C6H18N8O6Te2 (P-1)

C6H18N8O6Te2 was modelled from C6H18N8O6S2 (P-1) by replacing S by Te.

How was it computed?
We optimised the atoms and lattice with plane-wave r2SCAN+D3(BJ) in our DFT code, keeping the symmetry. We then ran the hybrid HSE06+D3(BJ) (VASP) on the result.

Computing times, on virtual CPUs of a shared AMD EPYC server
Method | k-points | One run
r2SCAN+D3(BJ) (our DFT code) | 3×3×3 | 97 s on 1 CPU
r2SCAN+rVV10 (VASP) | 3×3×3 | not given
OFR2 (VASP) | 3×3×3 | not given
DD-PBE0 (our DFT code) | 2×2×2 | 1.7 min on 1 CPU
HSE06+D3(BJ) (VASP) | 2×2×2 | not given
One run is the wall time to compute the 40-atom cell from scratch, at fixed geometry with those k-points, plus any analysis of its bands, orbitals and charges, which differs between methods. One run of DD-PBE0 (our DFT code) leaves out the run for its permittivity.

Spin-orbit coupling is left out of the properties listed below, though the crystal holds Te. The formation energy's elemental references include diamond-cubic C.

Where are the atoms?
The crystal is triclinic, P-1 (No. 2), with a = 7.073 Å, b = 7.160 Å, c = 8.196 Å, α = 68.4°, β = 88.3°, γ = 87.6°. Its sites are H 2i (0.157, 0.267, 0.398), 2i (0.126, 0.362, 0.570), 2i (0.062, 0.604, 0.120), 2i (0.723, 0.068, 0.096), 2i (0.374, 0.658, 0.368), 2i (0.598, 0.402, 0.403), 2i (0.133, 0.497, 0.863), 2i (0.685, 0.208, 0.276), 2i (0.195, 0.183, 0.840); C 2i (0.706, 0.121, 0.543), 2i (0.431, 0.551, 0.049), 2i (0.233, 0.082, 0.645); N 2i (0.646, 0.306, 0.523), 2i (0.715, 0.087, 0.389), 2i (0.171, 0.252, 0.526), 2i (0.252, 0.068, 0.808); O 2i (0.478, 0.547, 0.196), 2i (0.720, 0.367, 0.030), 2i (0.058, 0.419, 0.814); Te 2i (0.225, 0.080, 0.211).

What does the calculation predict?
Method | Band gap (eV) | Formation energy (eV/atom) | Volume per atom (Å³) | Bulk modulus (GPa)
r2SCAN+D3(BJ) | 2.42 | −0.485 | 9.64 | 17
HSE06+D3(BJ) | 3.13 | n/a | n/a | n/a

In r2SCAN+D3(BJ) the gap is nearly direct; the valence edge is mainly Te p. In VASP, rVV10 gives a volume per atom of 9.69 Å³ (while in our DFT code it gives 9.90 Å³). The hybrid DD-PBE0 in our DFT code disagrees on the band gap, giving 4.32 eV. The machine-learned potential MACE-MPA-0+D3(BJ) has no result, as it relaxes the crystal to another structure.

What is known of its stability?
At 0 K, rVV10 in our DFT code finds no imaginary vibration at the zone centre.